Relaxed structures: Al2Cu

In Al2Cu, every Al atom was replaced by Sn or Pt. Each began in the structure of Al2Cu, and the atoms and the lattice relaxed within its symmetry.

Al2Cu (P-3m1), relaxed in rVV10 (Quantum ESPRESSO):
{"group": "P-3m1", "cell": {"a": 2.86, "c": 6.256}, "sites": [["Al", "2d", "1/3", "2/3", 0.3192], ["Cu", "1a", 0, 0, 0]]}

Al2Cu (P-3m1), relaxed in LDA (SIESTA):
{"group": "P-3m1", "cell": {"a": 2.799, "c": 6.128}, "sites": [["Al", "2d", "1/3", "2/3", 0.3167], ["Cu", "1a", 0, 0, 0]]}

Sn2Cu (P-3m1), unstable to distortion according to a learned potential, relaxed in PBEsol (our DFT code):
{"group": "P-3m1", "cell": {"a": 3.565, "c": 5.821}, "sites": [["Cu", "1a", 0, 0, 0], ["Sn", "2d", "1/3", "2/3", 0.2907]]}

Sn2Cu (P-3m1), unstable to distortion according to a learned potential, relaxed in rVV10 (Quantum ESPRESSO):
{"group": "P-3m1", "cell": {"a": 3.722, "c": 5.853}, "sites": [["Cu", "1a", 0, 0, 0], ["Sn", "2d", "1/3", "2/3", 0.287]]}

Sn2Cu (P-3m1), unstable to distortion according to a learned potential, relaxed in r2SCAN (our DFT code):
{"group": "P-3m1", "cell": {"a": 3.636, "c": 5.748}, "sites": [["Cu", "1a", 0, 0, 0], ["Sn", "2d", "1/3", "2/3", 0.2898]]}

Pt2Cu (P-3m1), relaxed in PBEsol (our DFT code):
{"group": "P-3m1", "cell": {"a": 2.714, "c": 6.565}, "sites": [["Cu", "1a", 0, 0, 0], ["Pt", "2d", "1/3", "2/3", 0.3191]]}

Pt2Cu (P-3m1), relaxed in rVV10 (Quantum ESPRESSO):
{"group": "P-3m1", "cell": {"a": 2.774, "c": 6.714}, "sites": [["Cu", "1a", 0, 0, 0], ["Pt", "2d", "1/3", "2/3", 0.3185]]}

Pt2Cu (P-3m1), relaxed in r2SCAN (our DFT code):
{"group": "P-3m1", "cell": {"a": 2.727, "c": 6.613}, "sites": [["Cu", "1a", 0, 0, 0], ["Pt", "2d", "1/3", "2/3", 0.3176]]}

Pt2Cu (P-3m1), relaxed in LDA (SIESTA):
{"group": "P-3m1", "cell": {"a": 2.692, "c": 6.498}, "sites": [["Cu", "1a", 0, 0, 0], ["Pt", "2d", "1/3", "2/3", 0.3194]]}

Pt2Cu (P-3m1), held on the lattice of Al2Cu, relaxed in PBEsol (our DFT code):
{"group": "P-3m1", "cell": {"a": 2.833, "c": 6.172}, "sites": [["Cu", "1a", 0, 0, 0], ["Pt", "2d", "1/3", "2/3", 0.3191]]}

Pt2Cu (P-3m1), held on the lattice of Al2Cu, relaxed in rVV10 (Quantum ESPRESSO):
{"group": "P-3m1", "cell": {"a": 2.86, "c": 6.256}, "sites": [["Cu", "1a", 0, 0, 0], ["Pt", "2d", "1/3", "2/3", 0.3184]]}

Pt2Cu (P-3m1), held on the lattice of Al2Cu, relaxed in r2SCAN (our DFT code):
{"group": "P-3m1", "cell": {"a": 2.822, "c": 6.202}, "sites": [["Cu", "1a", 0, 0, 0], ["Pt", "2d", "1/3", "2/3", 0.3179]]}
